Relaxed structures: Ge3Si

Biaxial strain was applied to Ge3Si in the (100) plane. Positive strain is tensile. Indices refer to the conventional cell of the ordered crystal (C2/m). On the cubic axes of the simpler crystal in which Si and Ge aren't told apart, (100) is of the type {111}. The atoms and the rest of the lattice relaxed, so that the only stress is the imposed one.

Ge3Si (C2/m), relaxed in PBEsol (GPAW):
{"group": "C2/m", "cell": {"a": 7.944, "b": 7.949, "c": 6.878, "beta": 125.23}, "sites": [["Ge", "4i", 0.0677, 0.5, 0.3776], ["Ge", "8j", 0.0612, 0.2461, 0.8721], ["Si", "4i", 0.0601, 0, 0.3779]]}

Ge3Si (C2/m), relaxed in rev-vdW-DF2 (CP2K):
{"group": "C2/m", "cell": {"a": 8.041, "b": 8.047, "c": 6.961, "beta": 125.21}, "sites": [["Ge", "4i", 0.0688, 0.5, 0.378], ["Ge", "8j", 0.061, 0.2452, 0.8716], ["Si", "4i", 0.0594, 0, 0.3785]]}

Ge3Si (C2/m), -1.6% biaxial strain in the (100) plane, relaxed in PBEsol (GPAW):
{"group": "C2/m", "cell": {"a": 7.939, "b": 7.822, "c": 6.768, "beta": 124.61}, "sites": [["Ge", "4i", 0.0692, 0.5, 0.3787], ["Ge", "8j", 0.0628, 0.2462, 0.8732], ["Si", "4i", 0.0615, 0, 0.3789]]}

Ge3Si (C2/m), -0.8% biaxial strain in the (100) plane, relaxed in PBEsol (GPAW):
{"group": "C2/m", "cell": {"a": 7.941, "b": 7.886, "c": 6.823, "beta": 124.92}, "sites": [["Ge", "4i", 0.0685, 0.5, 0.3782], ["Ge", "8j", 0.062, 0.2461, 0.8727], ["Si", "4i", 0.0608, 0, 0.3784]]}

Ge3Si (C2/m), +0.8% biaxial strain in the (100) plane, relaxed in PBEsol (GPAW):
{"group": "C2/m", "cell": {"a": 7.949, "b": 8.013, "c": 6.87, "beta": 124.79}, "sites": [["Ge", "4i", 0.1899, 0, 0.6229], ["Ge", "8j", 0.1888, 0.246, 0.1283], ["Si", "4i", 0.1819, 0.5, 0.6225]]}

Ge3Si (C2/m), +1.6% biaxial strain in the (100) plane, relaxed in PBEsol (GPAW):
{"group": "C2/m", "cell": {"a": 7.954, "b": 8.077, "c": 6.857, "beta": 124.29}, "sites": [["Ge", "4i", 0.1897, 0, 0.6233], ["Ge", "8j", 0.1885, 0.246, 0.1288], ["Si", "4i", 0.1816, 0.5, 0.623]]}

Ge3Si (C2/m), +1.6% biaxial strain in the (100) plane, relaxed in r2SCAN (GPAW):
{"group": "C2/m", "cell": {"a": 7.956, "b": 8.074, "c": 6.86, "beta": 124.32}, "sites": [["Ge", "4i", 0.1896, 0, 0.6234], ["Ge", "8j", 0.1885, 0.2462, 0.1285], ["Si", "4i", 0.182, 0.5, 0.6231]]}

Ge3Si (C2/m), +1.6% biaxial strain in the (100) plane, relaxed in rev-vdW-DF2 (CP2K):
{"group": "C2/m", "cell": {"a": 8.055, "b": 8.176, "c": 6.949, "beta": 124.34}, "sites": [["Ge", "4i", 0.1905, 0, 0.6229], ["Ge", "8j", 0.1889, 0.2449, 0.1293], ["Si", "4i", 0.1804, 0.5, 0.6222]]}

Ge3Si (C2/m), +1.6% biaxial strain in the (100) plane, other dimensions held, relaxed in PBEsol (GPAW):
{"group": "C2/m", "cell": {"a": 7.987, "b": 8.077, "c": 6.896, "beta": 124.57}, "sites": [["Ge", "4i", 0.1898, 0, 0.623], ["Ge", "8j", 0.1887, 0.246, 0.1285], ["Si", "4i", 0.1818, 0.5, 0.6227]]}
